Relaxed structures: Ge3Si

In Ge3Si, every Ge atom was replaced by C, Sn or Pb. Each began in the structure of Ge3Si, and the atoms and the lattice relaxed within its symmetry.

C3Si (P-4m2), relaxed in LDA (GPAW):
{"group": "P-4m2", "cell": {"a": 2.768, "c": 4.078}, "sites": [["C", "1a", 0, 0, 0], ["C", "2g", 0, 0.5, 0.2099], ["Si", "1c", 0.5, 0.5, 0.5]]}

Sn3Si (P-4m2), relaxed in LDA (GPAW):
{"group": "P-4m2", "cell": {"a": 4.374, "c": 6.223}, "sites": [["Si", "1c", 0.5, 0.5, 0.5], ["Sn", "1a", 0, 0, 0], ["Sn", "2g", 0, 0.5, 0.2704]]}

Pb3Si (P-4m2), relaxed in r2SCAN (VASP):
{"group": "P-4m2", "cell": {"a": 4.589, "c": 6.776}, "sites": [["Pb", "1a", 0, 0, 0], ["Pb", "2g", 0, 0.5, 0.2783], ["Si", "1c", 0.5, 0.5, 0.5]]}

Pb3Si (P-4m2), relaxed in LDA (GPAW):
{"group": "P-4m2", "cell": {"a": 4.519, "c": 6.617}, "sites": [["Pb", "1a", 0, 0, 0], ["Pb", "2g", 0, 0.5, 0.2775], ["Si", "1c", 0.5, 0.5, 0.5]]}
